Relaxed structures: TiPtNi2Si4

Biaxial strain was applied to TiPtNi2Si4 in the (001) plane. Positive strain is tensile. Indices refer to the conventional cell of the ordered crystal (Pm). The atoms and the rest of the lattice relaxed, so that the only stress is the imposed one.

TiPtNi2Si4 (Pm), relaxed in PBE:
{"group": "Pm", "cell": {"a": 5.427, "b": 3.733, "c": 5.738, "beta": 105.63}, "sites": [["Ni", "1a", 0.6817, 0, 0.284], ["Ni", "1b", 0.2971, 0.5, 0.706], ["Pt", "1b", 0.1053, 0.5, 0.2164], ["Si", "1a", 0.292, 0, 0.9726], ["Si", "1a", 0.3488, 0, 0.4595], ["Si", "1b", 0.6377, 0.5, 0.0476], ["Si", "1b", 0.8497, 0.5, 0.5135], ["Ti", "1a", 0.7876, 0, 0.8002]]}

TiPtNi2Si4 (Pm), -0.8% biaxial strain in the (001) plane, relaxed in PBE:
{"group": "Pm", "cell": {"a": 5.384, "b": 3.703, "c": 5.79, "beta": 105.51}, "sites": [["Ni", "1a", 0.6835, 0, 0.2833], ["Ni", "1b", 0.2974, 0.5, 0.705], ["Pt", "1b", 0.1046, 0.5, 0.2183], ["Si", "1a", 0.2914, 0, 0.9736], ["Si", "1a", 0.3506, 0, 0.4599], ["Si", "1b", 0.636, 0.5, 0.0463], ["Si", "1b", 0.8487, 0.5, 0.5142], ["Ti", "1a", 0.7878, 0, 0.7995]]}

TiPtNi2Si4 (Pm), +0.8% biaxial strain in the (001) plane, relaxed in PBE:
{"group": "Pm", "cell": {"a": 5.47, "b": 3.763, "c": 5.69, "beta": 105.74}, "sites": [["Ni", "1a", 0.6798, 0, 0.2848], ["Ni", "1b", 0.2968, 0.5, 0.7071], ["Pt", "1b", 0.1061, 0.5, 0.2147], ["Si", "1a", 0.2926, 0, 0.9715], ["Si", "1a", 0.3471, 0, 0.4593], ["Si", "1b", 0.6395, 0.5, 0.0487], ["Si", "1b", 0.8507, 0.5, 0.5129], ["Ti", "1a", 0.7873, 0, 0.801]]}

TiPtNi2Si4 (Pm), +1.6% biaxial strain in the (001) plane, relaxed in PBE:
{"group": "Pm", "cell": {"a": 5.514, "b": 3.793, "c": 5.639, "beta": 105.76}, "sites": [["Ni", "1a", 0.6778, 0, 0.2854], ["Ni", "1b", 0.2957, 0.5, 0.7087], ["Pt", "1b", 0.1073, 0.5, 0.2126], ["Si", "1a", 0.2934, 0, 0.9708], ["Si", "1a", 0.3454, 0, 0.4596], ["Si", "1b", 0.6415, 0.5, 0.0494], ["Si", "1b", 0.8516, 0.5, 0.5119], ["Ti", "1a", 0.7873, 0, 0.8016]]}

TiPtNi2Si4 (Pm), +1.6% biaxial strain in the (001) plane, other dimensions held, relaxed in PBE:
{"group": "Pm", "cell": {"a": 5.514, "b": 3.793, "c": 5.746, "beta": 105.89}, "sites": [["Ni", "1a", 0.678, 0, 0.2839], ["Ni", "1b", 0.2981, 0.5, 0.7076], ["Pt", "1b", 0.1051, 0.5, 0.2184], ["Si", "1a", 0.2926, 0, 0.972], ["Si", "1a", 0.3472, 0, 0.4579], ["Si", "1b", 0.6403, 0.5, 0.0484], ["Si", "1b", 0.8508, 0.5, 0.5117], ["Ti", "1a", 0.788, 0, 0.8001]]}
